Relaxed structures: Pb3Sn2S5

In Pb3Sn2S5, one S atom in 15 (site 1 of 3) was replaced by Se or Sb. All runs used one cell of 30 atoms, in which the atoms and the lattice relaxed.

Se substituting for S (site 1 of 3) in Pb3Sn2S5 (C2/m), 1 in 15, relaxed in r2SCAN (VASP) (doubtful: the cells may differ in a second way, such as a distortion that only some of them made, so their differences needn't come from the stated change):
30
Lattice="6.9569 -6.2754 0.0499 6.9569 6.2754 0.0499 -4.9893 0 9.0741" pbc="T T T"
S 0.065 0 0.239
S 7.053 -2.1 0.264
S 7.053 2.1 0.264
Pb 5.02 -4.178 0.825
Pb 5.029 0 0.794
Pb 5.02 4.178 0.825
S 3.171 -2.058 1.932
S 3.171 2.058 1.932
S 10.108 0 1.975
Sn 8.241 -2.115 2.635
Sn 1.266 0 2.623
Sn 8.241 2.115 2.635
Se 6.425 0 3.821
S 6.442 -4.18 3.853
S 6.442 4.18 3.853
Pb 4.365 -2.118 4.499
Pb 11.353 0 4.528
Pb 4.365 2.118 4.499
S 2.538 -4.231 5.617
S 2.558 0 5.59
S 2.538 4.231 5.617
Sn 0.617 -2.088 6.198
Sn 0.617 2.088 6.198
Sn 7.674 0 6.334
S -1.142 0 7.294
S 5.795 -2.121 7.404
S 5.795 2.121 7.404
Pb 3.842 -4.188 8.122
Pb 3.847 0 8.099
Pb 3.842 4.188 8.122

Se substituting for S (site 1 of 3) in Pb3Sn2S5 (C2/m), 1 in 15, relaxed in PBEsol (VASP):
30
Lattice="6.8657 -6.182 0.0383 6.8657 6.182 0.0383 -4.9376 0 8.8626" pbc="T T T"
S 0.051 0 0.132
S 6.929 -2.067 0.153
S 6.929 2.067 0.153
Pb 4.96 0 0.824
Pb 4.961 -4.116 0.864
Pb 4.961 4.116 0.864
S 3.109 -2.042 1.861
S 9.951 0 1.894
S 3.109 2.042 1.861
Sn 8.12 -2.092 2.599
Sn 1.228 0 2.614
Sn 8.12 2.092 2.599
S 6.361 -4.13 3.699
Se 6.341 0 3.689
S 6.361 4.13 3.699
Pb 4.318 -2.093 4.415
Pb 11.216 0 4.436
Pb 4.318 2.093 4.415
S 2.48 -4.145 5.418
S 2.498 0 5.39
S 2.48 4.145 5.418
Sn 0.632 -2.069 6.128
Sn 0.632 2.069 6.128
Sn 7.546 0 6.264
S -1.129 0 7.102
S 5.743 -2.071 7.186
S 5.743 2.071 7.186
Pb 3.783 -4.127 7.936
Pb 3.781 0 7.928
Pb 3.783 4.127 7.936

Sb substituting for S (site 1 of 3) in Pb3Sn2S5 (C2/m), 1 in 15, relaxed in r2SCAN (VASP) (doubtful: the cells may differ in a second way, such as a distortion that only some of them made, so their differences needn't come from the stated change):
30
Lattice="6.9843 -6.2967 0.0508 6.9843 6.2967 0.0508 -5.0076 0 8.9716" pbc="T T T"
S 7.121 -2.141 0.211
S 7.121 2.141 0.211
S 0.04 0 0.259
Pb 5.024 -4.192 0.851
Pb 5.05 0 0.879
Pb 5.024 4.192 0.851
S 3.238 -2.01 1.842
S 3.238 2.01 1.842
S 10.137 0 1.885
Sn 8.255 -2.121 2.633
Sn 1.262 0 2.641
Sn 8.255 2.121 2.633
Sb 6.444 0 3.73
S 6.494 -4.202 3.76
S 6.494 4.202 3.76
Pb 4.361 -2.125 4.468
Pb 11.381 0 4.539
Pb 4.361 2.125 4.468
S 2.554 0 5.48
S 2.516 -4.329 5.563
S 2.516 4.329 5.563
Sn 0.582 -2.062 6.168
Sn 0.582 2.062 6.168
Sn 7.802 0 6.348
S -1.106 0 7.061
S 5.791 -2.191 7.303
S 5.791 2.191 7.303
Pb 3.884 0 8.04
Pb 3.857 -4.199 8.09
Pb 3.857 4.199 8.09

Sb substituting for S (site 1 of 3) in Pb3Sn2S5 (C2/m), 1 in 15, relaxed in PBEsol (VASP):
30
Lattice="6.8776 -6.2109 0.0253 6.8776 6.2109 0.0253 -4.963 0 8.8431" pbc="T T T"
S 6.95 -2.098 0.094
S 6.95 2.098 0.094
S 0.038 0 0.163
Pb 4.972 0 0.849
Pb 4.989 -4.131 0.882
Pb 4.989 4.131 0.882
S 3.141 -2.007 1.788
S 9.956 0 1.818
S 3.141 2.007 1.788
Sn 8.146 -2.1 2.6
Sn 1.258 0 2.627
Sn 8.146 2.1 2.6
S 6.356 -4.151 3.639
Sb 6.32 0 3.633
S 6.356 4.151 3.639
Pb 4.315 -2.124 4.419
Pb 11.236 0 4.444
Pb 4.315 2.124 4.419
S 2.46 0 5.343
S 2.407 -4.229 5.403
S 2.407 4.229 5.403
Sn 0.626 -2.067 6.14
Sn 0.626 2.067 6.14
Sn 7.598 0 6.283
S -1.156 0 6.971
S 5.701 -2.12 7.138
S 5.701 2.12 7.138
Pb 3.793 -4.148 7.941
Pb 3.799 0 7.922
Pb 3.793 4.148 7.941
